Relaxed structures: Pb5Se4Te

Hydrostatic pressure was applied to Pb5Se4Te. The atoms and the lattice relaxed at each pressure.

Pb5Se4Te (R-3m), relaxed in r2SCAN:
{"group": "R-3m", "cell": {"a": 4.419, "c": 54.087}, "sites": [["Pb", "3a", 0, 0, 0], ["Pb", "6c", 0, 0, 0.2034], ["Pb", "6c", 0, 0, 0.3984], ["Se", "6c", 0, 0, 0.0976], ["Se", "6c", 0, 0, 0.3008], ["Te", "3b", 0, 0, 0.5]]}

Pb5Se4Te (R-3m), relaxed in HISS:
{"group": "R-3m", "cell": {"a": 4.398, "c": 53.88}, "sites": [["Pb", "3a", 0, 0, 0], ["Pb", "6c", 0, 0, 0.2033], ["Pb", "6c", 0, 0, 0.3985], ["Se", "6c", 0, 0, 0.0977], ["Se", "6c", 0, 0, 0.3007], ["Te", "3b", 0, 0, 0.5]]}

Pb5Se4Te (R-3m), at 2 GPa, relaxed in r2SCAN:
{"group": "R-3m", "cell": {"a": 4.365, "c": 53.403}, "sites": [["Pb", "3a", 0, 0, 0], ["Pb", "6c", 0, 0, 0.2034], ["Pb", "6c", 0, 0, 0.3984], ["Se", "6c", 0, 0, 0.0976], ["Se", "6c", 0, 0, 0.3008], ["Te", "3b", 0, 0, 0.5]]}

Pb5Se4Te (R-3m), at 2 GPa, relaxed in PBEsol:
{"group": "R-3m", "cell": {"a": 4.312, "c": 52.754}, "sites": [["Pb", "3a", 0, 0, 0], ["Pb", "6c", 0, 0, 0.2035], ["Pb", "6c", 0, 0, 0.3983], ["Se", "6c", 0, 0, 0.0976], ["Se", "6c", 0, 0, 0.3008], ["Te", "3b", 0, 0, 0.5]]}

Pb5Se4Te (R-3m), at 2 GPa, relaxed in HSE06:
{"group": "R-3m", "cell": {"a": 4.356, "c": 53.366}, "sites": [["Pb", "3a", 0, 0, 0], ["Pb", "6c", 0, 0, 0.2033], ["Pb", "6c", 0, 0, 0.3984], ["Se", "6c", 0, 0, 0.0977], ["Se", "6c", 0, 0, 0.3008], ["Te", "3b", 0, 0, 0.5]]}

Pb5Se4Te (R-3m), at 2 GPa, relaxed in HISS:
{"group": "R-3m", "cell": {"a": 4.346, "c": 53.234}, "sites": [["Pb", "3a", 0, 0, 0], ["Pb", "6c", 0, 0, 0.2033], ["Pb", "6c", 0, 0, 0.3984], ["Se", "6c", 0, 0, 0.0977], ["Se", "6c", 0, 0, 0.3008], ["Te", "3b", 0, 0, 0.5]]}

Pb5Se4Te (R-3m), at 4 GPa, relaxed in r2SCAN:
{"group": "R-3m", "cell": {"a": 4.319, "c": 52.815}, "sites": [["Pb", "3a", 0, 0, 0], ["Pb", "6c", 0, 0, 0.2035], ["Pb", "6c", 0, 0, 0.3983], ["Se", "6c", 0, 0, 0.0976], ["Se", "6c", 0, 0, 0.3008], ["Te", "3b", 0, 0, 0.5]]}

Pb5Se4Te (R-3m), at 4 GPa, relaxed in PBEsol:
{"group": "R-3m", "cell": {"a": 4.267, "c": 52.2}, "sites": [["Pb", "3a", 0, 0, 0], ["Pb", "6c", 0, 0, 0.2035], ["Pb", "6c", 0, 0, 0.3983], ["Se", "6c", 0, 0, 0.0975], ["Se", "6c", 0, 0, 0.3008], ["Te", "3b", 0, 0, 0.5]]}

Pb5Se4Te (R-3m), at 4 GPa, relaxed in HSE06:
{"group": "R-3m", "cell": {"a": 4.31, "c": 52.78}, "sites": [["Pb", "3a", 0, 0, 0], ["Pb", "6c", 0, 0, 0.2034], ["Pb", "6c", 0, 0, 0.3984], ["Se", "6c", 0, 0, 0.0977], ["Se", "6c", 0, 0, 0.3008], ["Te", "3b", 0, 0, 0.5]]}

Pb5Se4Te (R-3m), at 4 GPa, relaxed in HISS:
{"group": "R-3m", "cell": {"a": 4.302, "c": 52.675}, "sites": [["Pb", "3a", 0, 0, 0], ["Pb", "6c", 0, 0, 0.2034], ["Pb", "6c", 0, 0, 0.3984], ["Se", "6c", 0, 0, 0.0977], ["Se", "6c", 0, 0, 0.3008], ["Te", "3b", 0, 0, 0.5]]}

Pb5Se4Te (R-3m), at 6 GPa, relaxed in r2SCAN:
{"group": "R-3m", "cell": {"a": 4.279, "c": 52.297}, "sites": [["Pb", "3a", 0, 0, 0], ["Pb", "6c", 0, 0, 0.2035], ["Pb", "6c", 0, 0, 0.3983], ["Se", "6c", 0, 0, 0.0975], ["Se", "6c", 0, 0, 0.3008], ["Te", "3b", 0, 0, 0.5]]}

Pb5Se4Te (R-3m), at 6 GPa, relaxed in PBEsol:
{"group": "R-3m", "cell": {"a": 4.229, "c": 51.704}, "sites": [["Pb", "3a", 0, 0, 0], ["Pb", "6c", 0, 0, 0.2036], ["Pb", "6c", 0, 0, 0.3983], ["Se", "6c", 0, 0, 0.0975], ["Se", "6c", 0, 0, 0.3008], ["Te", "3b", 0, 0, 0.5]]}

Pb5Se4Te (R-3m), at 6 GPa, relaxed in HSE06:
{"group": "R-3m", "cell": {"a": 4.269, "c": 52.265}, "sites": [["Pb", "3a", 0, 0, 0], ["Pb", "6c", 0, 0, 0.2034], ["Pb", "6c", 0, 0, 0.3984], ["Se", "6c", 0, 0, 0.0976], ["Se", "6c", 0, 0, 0.3008], ["Te", "3b", 0, 0, 0.5]]}

Pb5Se4Te (R-3m), at 6 GPa, relaxed in HISS:
{"group": "R-3m", "cell": {"a": 4.263, "c": 52.182}, "sites": [["Pb", "3a", 0, 0, 0], ["Pb", "6c", 0, 0, 0.2034], ["Pb", "6c", 0, 0, 0.3984], ["Se", "6c", 0, 0, 0.0976], ["Se", "6c", 0, 0, 0.3008], ["Te", "3b", 0, 0, 0.5]]}

Pb5Se4Te (R-3m), at 8 GPa, relaxed in r2SCAN:
{"group": "R-3m", "cell": {"a": 4.243, "c": 51.833}, "sites": [["Pb", "3a", 0, 0, 0], ["Pb", "6c", 0, 0, 0.2035], ["Pb", "6c", 0, 0, 0.3983], ["Se", "6c", 0, 0, 0.0975], ["Se", "6c", 0, 0, 0.3008], ["Te", "3b", 0, 0, 0.5]]}

Pb5Se4Te (R-3m), at 8 GPa, relaxed in PBEsol:
{"group": "R-3m", "cell": {"a": 4.195, "c": 51.263}, "sites": [["Pb", "3a", 0, 0, 0], ["Pb", "6c", 0, 0, 0.2036], ["Pb", "6c", 0, 0, 0.3983], ["Se", "6c", 0, 0, 0.0975], ["Se", "6c", 0, 0, 0.3008], ["Te", "3b", 0, 0, 0.5]]}

Pb5Se4Te (R-3m), at 8 GPa, relaxed in HSE06:
{"group": "R-3m", "cell": {"a": 4.233, "c": 51.806}, "sites": [["Pb", "3a", 0, 0, 0], ["Pb", "6c", 0, 0, 0.2035], ["Pb", "6c", 0, 0, 0.3984], ["Se", "6c", 0, 0, 0.0976], ["Se", "6c", 0, 0, 0.3008], ["Te", "3b", 0, 0, 0.5]]}

Pb5Se4Te (R-3m), at 8 GPa, relaxed in HISS:
{"group": "R-3m", "cell": {"a": 4.228, "c": 51.745}, "sites": [["Pb", "3a", 0, 0, 0], ["Pb", "6c", 0, 0, 0.2034], ["Pb", "6c", 0, 0, 0.3984], ["Se", "6c", 0, 0, 0.0976], ["Se", "6c", 0, 0, 0.3008], ["Te", "3b", 0, 0, 0.5]]}
